Monoclinic Al5As4Sb from first principles

Al5As4Sb was built from In5As4Sb (Cm; itself made from InAs by substitution) by replacing In by Al.

How was it computed?
We optimised the atoms and lattice with plane-wave PBEsol in GPAW, keeping the symmetry. We then ran revTPSS (VASP) on the result. For comparison we relaxed it with the machine-learned potential MACE-MPA-0.

Computing times, on virtual CPUs of a shared server
Method | k-points | One run
PBEsol (GPAW) | 7×7×7 | 3.6 min on 6 CPUs
revTPSS (VASP) | 7×7×7 | not given
MACE-MPA-0 | n/a | under 1 s on 1 CPU
One run is the wall time to compute the 10-atom cell from scratch, at fixed geometry with those k-points, plus any analysis of its bands, orbitals and charges, which differs between methods.

In PBEsol, the valence edge lies off the points of symmetry and was only roughly located, which at times puts the hole mass 10% or more off.

Where are the atoms?
Monoclinic, Cm (No. 8), with a = 13.542 Å, b = 4.087 Å, c = 10.006 Å, β = 119.5°
As 2a (0.9964, 0, 0.9901), 2a (0.2028, 0, 0.8093), 2a (0.4033, 0, 0.6032), 2a (0.7964, 0, 0.1965)
Al 2a (0.1978, 0, 0.0526), 2a (0.3977, 0, 0.8465), 2a (0.6032, 0, 0.6664), 2a (0.8117, 0, 0.4526), 2a (0.9895, 0, 0.2315)
Sb 2a (0.6012, 0, 0.4013)

What does the calculation predict?
Property | Method and value
Band gap (eV) | PBEsol gives 1.00, revTPSS gives 1.08
Formation energy (eV/atom) | PBEsol gives −0.356, MACE-MPA-0 gives −0.407
Volume per atom (Å³) | PBEsol gives 24.09, MACE-MPA-0 gives 24.43
Bulk modulus (GPa) | MACE-MPA-0 gives 74
Harmonic-mean hole mass (m_e) | PBEsol gives 0.37

In PBEsol the gap is indirect; the valence edge is mainly Sb p and As p; the conduction edge is mainly Al p and As s. The tight-binding model GFN1-xTB disagrees on the volume per atom, giving 22.34 Å³.

What is known of its stability?
At 0 K, MACE-MPA-0 finds no imaginary vibration in a supercell of 80 atoms.